Trigonal ZnRe2O8 from first principles

The starting structure is Materials Project mp-10326.

r2SCAN+D3(BJ): meta-GGA DFT (our DFT code), gave the structure
G0W0@PBE: many-body GW (VASP), at the r2SCAN+D3(BJ) geometry
rVV10: plane-wave DFT (our DFT code), relaxed for itself

Computing times, on virtual CPUs of a shared Intel Xeon (Granite Rapids) server
Method | k-points | One run
r2SCAN+D3(BJ) (our DFT code) | 5×5×4 | 41 s on 1 CPU
r2SCAN+D3(BJ) (VASP) | 5×5×4 | not given
rVV10 (our DFT code) | 5×5×4 | 31 s on 1 CPU
r2SCAN (Quantum ESPRESSO) | 5×5×4 | not given
HSE06@PBE (GPAW) | 3×3×2 | not given
G0W0@PBE (VASP) | 2×2×2 | not given
One run is the wall time to compute the 11-atom cell from scratch, at fixed geometry with those k-points, plus any analysis of its bands, orbitals and charges, which differs between methods.

The G0W0@PBE gap is rough, as its k-mesh is coarse. Spin-orbit coupling is left out of the properties listed below, though the crystal holds Re.

The crystal is trigonal (P-3m1). Its primitive cell in POSCAR format:
ZnRe2O8
1.0
5.7109 0 0
-2.8554 4.9458 0
0 0 6.1086
O Zn Re
8 1 2
Direct
0.6667 0.3333 0.9331
0.3333 0.6667 0.0669
0.8317 0.1683 0.3064
0.1683 0.3366 0.6936
0.6634 0.8317 0.6936
0.1683 0.8317 0.6936
0.8317 0.6634 0.3064
0.3366 0.1683 0.3064
0 0 0.5
0.3333 0.6667 0.7869
0.6667 0.3333 0.2131

Property | r2SCAN+D3(BJ) | G0W0@PBE | rVV10
Band gap (eV) | 4.49 | 6.59 | 3.92
Formation energy (eV/atom) | −1.741 | n/a | −1.756
Volume per atom (Å³) | 15.68 | n/a | 16.06
Harmonic-mean electron mass (m_e) | 2.717 | n/a | n/a

In r2SCAN+D3(BJ) the gap is indirect; the valence edge is mainly O p; the conduction edge is mainly Re d and O p. The machine-learned potential MACE-MPA-0+D3(BJ) disagrees on the volume per atom, giving 17.36 Å³.

The measured lattice constant a is 5.731 Å at 295 K (Ni et al., 2026), while r2SCAN+D3(BJ) gives 5.711 Å. The measured lattice constant c is 6.1592 Å at 295 K (Ni et al., 2026), while r2SCAN+D3(BJ) gives 6.109 Å.

At 0 K, rVV10 finds it unstable, with imaginary vibration at the zone centre (down to 34i cm⁻¹).